Relaxed structures: InS

The amount of P in a sheet of InS was varied, by putting it in place of one S atom in cells of 36, 16 and 8 atoms. In each cell the atoms and the in-plane lattice relaxed.

P substituting for S in a sheet of InS, 5.56% P, spin-polarized, relaxed in PBEsol (GPAW):
36
Lattice="11.5673 0 0 -5.7836 10.0176 0 0 0 18.1384" pbc="T T F"
S 3.9 2.225 6.504
S 7.667 2.225 6.504
S -1.949 5.604 6.504
S 1.949 5.604 6.504
S 5.784 5.565 6.531
S -3.833 8.867 6.504
S 0 8.905 6.513
S 3.833 8.867 6.504
P 0 2.226 6.597
In 1.961 3.358 7.627
In 9.606 3.358 7.627
In 5.784 9.979 7.627
In 3.853 0.002 7.68
In 7.715 0.002 7.68
In 5.784 3.346 7.716
In 0 6.675 7.68
In 3.861 6.675 7.716
In 7.706 6.675 7.716
In 1.969 3.363 10.425
In 9.598 3.363 10.425
In 5.784 9.97 10.425
In 3.857 -0.001 10.451
In 7.711 -0.001 10.451
In 5.784 3.344 10.481
In 0 6.679 10.451
In 3.86 6.676 10.481
In 7.707 6.676 10.481
S 0 2.226 11.511
S 3.854 2.22 11.645
S 7.714 2.22 11.645
S -1.922 5.566 11.645
S 1.922 5.566 11.645
S -3.852 8.909 11.645
S 0 8.905 11.633
S 3.852 8.909 11.645
S 5.784 5.565 11.671

P substituting for S in a sheet of InS, 12.5% P, spin-polarized, relaxed in PBEsol (GPAW):
16
Lattice="7.7744 0 0 -3.8872 6.7328 0 0 0 18.1384" pbc="T T F"
S 3.887 2.244 6.537
S -1.943 5.611 6.537
S 1.943 5.611 6.537
P 0 2.244 6.601
In 3.887 0 7.679
In 1.946 3.368 7.657
In 5.828 3.368 7.657
In 3.887 6.729 7.657
In 3.887 0 10.45
In 1.968 3.381 10.449
In 5.806 3.381 10.449
In 3.887 6.704 10.449
S 0 2.244 11.553
S 3.887 2.237 11.631
S -1.937 5.614 11.631
S 1.937 5.614 11.631

P substituting for S in a sheet of InS, 25% P, spin-polarized, relaxed in PBEsol (GPAW):
8
Lattice="0 6.7945 0 -3.9683 0 0 0 0 18.1384" pbc="T T F"
S -1.984 5.729 6.598
P 0 2.332 6.672
In -1.984 3.449 7.603
In 0 0.053 7.665
In -1.984 3.364 10.447
In 0 6.693 10.432
S 0 2.21 11.522
S -1.984 5.612 11.614
